Relaxed structures: Rb2PbZnF6

Hydrostatic pressure was applied to Rb2PbZnF6. The atoms and the lattice relaxed at each pressure.

Rb2PbZnF6 (Fm-3m), relaxed in BLYP (Quantum ESPRESSO):
{"group": "Fm-3m", "cell": {"a": 9.105}, "sites": [["F", "24e", 0, 0, 0.27], ["Pb", "4a", 0, 0, 0], ["Rb", "8c", 0.25, 0.25, 0.25], ["Zn", "4b", 0, 0, 0.5]]}

Rb2PbZnF6 (Fm-3m), relaxed in r2SCAN+rVV10 (our DFT code):
{"group": "Fm-3m", "cell": {"a": 8.815}, "sites": [["F", "24e", 0, 0, 0.271], ["Pb", "4a", 0, 0, 0], ["Rb", "8c", 0.25, 0.25, 0.25], ["Zn", "4b", 0, 0, 0.5]]}

Rb2PbZnF6 (Fm-3m), relaxed in vdW-DF (SIESTA):
{"group": "Fm-3m", "cell": {"a": 9.068}, "sites": [["F", "24e", 0, 0, 0.27], ["Pb", "4a", 0, 0, 0], ["Rb", "8c", 0.25, 0.25, 0.25], ["Zn", "4b", 0, 0, 0.5]]}

Rb2PbZnF6 (Fm-3m), at 2.5 GPa, relaxed in r2SCAN (our DFT code):
{"group": "Fm-3m", "cell": {"a": 8.755}, "sites": [["F", "24e", 0, 0, 0.271], ["Pb", "4a", 0, 0, 0], ["Rb", "8c", 0.25, 0.25, 0.25], ["Zn", "4b", 0, 0, 0.5]]}

Rb2PbZnF6 (Fm-3m), at 2.5 GPa, relaxed in PBEsol (our DFT code):
{"group": "Fm-3m", "cell": {"a": 8.741}, "sites": [["F", "24e", 0, 0, 0.2703], ["Pb", "4a", 0, 0, 0], ["Rb", "8c", 0.25, 0.25, 0.25], ["Zn", "4b", 0, 0, 0.5]]}

Rb2PbZnF6 (Fm-3m), at 2.5 GPa, relaxed in BLYP (Quantum ESPRESSO):
{"group": "Fm-3m", "cell": {"a": 8.967}, "sites": [["F", "24e", 0, 0, 0.2699], ["Pb", "4a", 0, 0, 0], ["Rb", "8c", 0.25, 0.25, 0.25], ["Zn", "4b", 0, 0, 0.5]]}

Rb2PbZnF6 (Fm-3m), at 2.5 GPa, relaxed in r2SCAN+rVV10 (our DFT code):
{"group": "Fm-3m", "cell": {"a": 8.712}, "sites": [["F", "24e", 0, 0, 0.2709], ["Pb", "4a", 0, 0, 0], ["Rb", "8c", 0.25, 0.25, 0.25], ["Zn", "4b", 0, 0, 0.5]]}

Rb2PbZnF6 (Fm-3m), at 2.5 GPa, relaxed in vdW-DF (SIESTA):
{"group": "Fm-3m", "cell": {"a": 8.945}, "sites": [["F", "24e", 0, 0, 0.2701], ["Pb", "4a", 0, 0, 0], ["Rb", "8c", 0.25, 0.25, 0.25], ["Zn", "4b", 0, 0, 0.5]]}

Rb2PbZnF6 (Fm-3m), at 5 GPa, relaxed in r2SCAN (our DFT code):
{"group": "Fm-3m", "cell": {"a": 8.663}, "sites": [["F", "24e", 0, 0, 0.2708], ["Pb", "4a", 0, 0, 0], ["Rb", "8c", 0.25, 0.25, 0.25], ["Zn", "4b", 0, 0, 0.5]]}

Rb2PbZnF6 (Fm-3m), at 5 GPa, relaxed in PBEsol (our DFT code):
{"group": "Fm-3m", "cell": {"a": 8.646}, "sites": [["F", "24e", 0, 0, 0.2702], ["Pb", "4a", 0, 0, 0], ["Rb", "8c", 0.25, 0.25, 0.25], ["Zn", "4b", 0, 0, 0.5]]}

Rb2PbZnF6 (Fm-3m), at 5 GPa, relaxed in BLYP (Quantum ESPRESSO):
{"group": "Fm-3m", "cell": {"a": 8.855}, "sites": [["F", "24e", 0, 0, 0.2698], ["Pb", "4a", 0, 0, 0], ["Rb", "8c", 0.25, 0.25, 0.25], ["Zn", "4b", 0, 0, 0.5]]}

Rb2PbZnF6 (Fm-3m), at 5 GPa, relaxed in r2SCAN+rVV10 (our DFT code):
{"group": "Fm-3m", "cell": {"a": 8.624}, "sites": [["F", "24e", 0, 0, 0.2708], ["Pb", "4a", 0, 0, 0], ["Rb", "8c", 0.25, 0.25, 0.25], ["Zn", "4b", 0, 0, 0.5]]}

Rb2PbZnF6 (Fm-3m), at 5 GPa, relaxed in vdW-DF (SIESTA):
{"group": "Fm-3m", "cell": {"a": 8.847}, "sites": [["F", "24e", 0, 0, 0.2698], ["Pb", "4a", 0, 0, 0], ["Rb", "8c", 0.25, 0.25, 0.25], ["Zn", "4b", 0, 0, 0.5]]}

Rb2PbZnF6 (Fm-3m), at 7.5 GPa, relaxed in r2SCAN (our DFT code):
{"group": "Fm-3m", "cell": {"a": 8.583}, "sites": [["F", "24e", 0, 0, 0.2707], ["Pb", "4a", 0, 0, 0], ["Rb", "8c", 0.25, 0.25, 0.25], ["Zn", "4b", 0, 0, 0.5]]}

Rb2PbZnF6 (Fm-3m), at 7.5 GPa, relaxed in PBEsol (our DFT code):
{"group": "Fm-3m", "cell": {"a": 8.564}, "sites": [["F", "24e", 0, 0, 0.2701], ["Pb", "4a", 0, 0, 0], ["Rb", "8c", 0.25, 0.25, 0.25], ["Zn", "4b", 0, 0, 0.5]]}

Rb2PbZnF6 (Fm-3m), at 7.5 GPa, relaxed in BLYP (Quantum ESPRESSO):
{"group": "Fm-3m", "cell": {"a": 8.76}, "sites": [["F", "24e", 0, 0, 0.2697], ["Pb", "4a", 0, 0, 0], ["Rb", "8c", 0.25, 0.25, 0.25], ["Zn", "4b", 0, 0, 0.5]]}

Rb2PbZnF6 (Fm-3m), at 7.5 GPa, relaxed in r2SCAN+rVV10 (our DFT code):
{"group": "Fm-3m", "cell": {"a": 8.547}, "sites": [["F", "24e", 0, 0, 0.2707], ["Pb", "4a", 0, 0, 0], ["Rb", "8c", 0.25, 0.25, 0.25], ["Zn", "4b", 0, 0, 0.5]]}

Rb2PbZnF6 (Fm-3m), at 7.5 GPa, relaxed in vdW-DF (SIESTA):
{"group": "Fm-3m", "cell": {"a": 8.756}, "sites": [["F", "24e", 0, 0, 0.2698], ["Pb", "4a", 0, 0, 0], ["Rb", "8c", 0.25, 0.25, 0.25], ["Zn", "4b", 0, 0, 0.5]]}
